Relaxed structures: Mn2CoZn

In Mn2CoZn, every Zn atom was replaced by Mg or Si. Each began in the structure of Mn2CoZn, and the atoms and the lattice relaxed within its symmetry.

Mn2CoZn (F-43m), spin-polarized, not the ground state, relaxed in PBEsol (VASP):
{"group": "F-43m", "cell": {"a": 5.749}, "sites": [["Co", "4b", 0, 0, 0.5], ["Mn", "4a", 0, 0, 0], ["Mn", "4c", 0.25, 0.25, 0.25], ["Zn", "4d", 0.25, 0.25, 0.75]]}

Mn2CoZn (F-43m), spin-polarized, not the ground state, relaxed in SOGGA (VASP):
{"group": "F-43m", "cell": {"a": 5.732}, "sites": [["Co", "4b", 0, 0, 0.5], ["Mn", "4a", 0, 0, 0], ["Mn", "4c", 0.25, 0.25, 0.25], ["Zn", "4d", 0.25, 0.25, 0.75]]}

Mn2CoZn (F-43m), spin-polarized, not the ground state, relaxed in LDA (GPAW) (doubtful):
{"group": "F-43m", "cell": {"a": 5.581}, "sites": [["Co", "4b", 0, 0, 0.5], ["Mn", "4a", 0, 0, 0], ["Mn", "4c", 0.25, 0.25, 0.25], ["Zn", "4d", 0.25, 0.25, 0.75]]}

Mn2CoMg (F-43m), spin-polarized, not the ground state, relaxed in r2SCAN (VASP):
{"group": "F-43m", "cell": {"a": 6.118}, "sites": [["Co", "4b", 0, 0, 0.5], ["Mg", "4d", 0.25, 0.25, 0.75], ["Mn", "4a", 0, 0, 0], ["Mn", "4c", 0.25, 0.25, 0.25]]}

Mn2CoMg (F-43m), spin-polarized, not the ground state, relaxed in SOGGA (VASP):
{"group": "F-43m", "cell": {"a": 5.914}, "sites": [["Co", "4b", 0, 0, 0.5], ["Mg", "4d", 0.25, 0.25, 0.75], ["Mn", "4a", 0, 0, 0], ["Mn", "4c", 0.25, 0.25, 0.25]]}

Mn2CoMg (F-43m), spin-polarized, not the ground state, relaxed in LDA (GPAW) (doubtful):
{"group": "F-43m", "cell": {"a": 5.683}, "sites": [["Co", "4b", 0, 0, 0.5], ["Mg", "4d", 0.25, 0.25, 0.75], ["Mn", "4a", 0, 0, 0], ["Mn", "4c", 0.25, 0.25, 0.25]]}

Mn2CoSi (F-43m), spin-polarized, relaxed in SOGGA (VASP):
{"group": "F-43m", "cell": {"a": 5.536}, "sites": [["Co", "4b", 0, 0, 0.5], ["Mn", "4a", 0, 0, 0], ["Mn", "4c", 0.25, 0.25, 0.25], ["Si", "4d", 0.25, 0.25, 0.75]]}

Mn2CoSi (F-43m), held on the lattice of Mn2CoZn, spin-polarized, relaxed in r2SCAN (VASP):
{"group": "F-43m", "cell": {"a": 5.908}, "sites": [["Co", "4b", 0, 0, 0.5], ["Mn", "4a", 0, 0, 0], ["Mn", "4c", 0.25, 0.25, 0.25], ["Si", "4d", 0.25, 0.25, 0.75]]}

Mn2CoSi (F-43m), held on the lattice of Mn2CoZn, spin-polarized, relaxed in PBEsol (VASP) (doubtful):
{"group": "F-43m", "cell": {"a": 5.748}, "sites": [["Co", "4b", 0, 0, 0.5], ["Mn", "4a", 0, 0, 0], ["Mn", "4c", 0.25, 0.25, 0.25], ["Si", "4d", 0.25, 0.25, 0.75]]}

Mn2CoSi (F-43m), held on the lattice of Mn2CoZn, spin-polarized, relaxed in SOGGA (VASP) (doubtful):
{"group": "F-43m", "cell": {"a": 5.731}, "sites": [["Co", "4b", 0, 0, 0.5], ["Mn", "4a", 0, 0, 0], ["Mn", "4c", 0.25, 0.25, 0.25], ["Si", "4d", 0.25, 0.25, 0.75]]}

Mn2CoSi (F-43m), held on the lattice of Mn2CoZn, spin-polarized, relaxed in LDA (GPAW):
{"group": "F-43m", "cell": {"a": 5.581}, "sites": [["Co", "4b", 0, 0, 0.5], ["Mn", "4a", 0, 0, 0], ["Mn", "4c", 0.25, 0.25, 0.25], ["Si", "4d", 0.25, 0.25, 0.75]]}
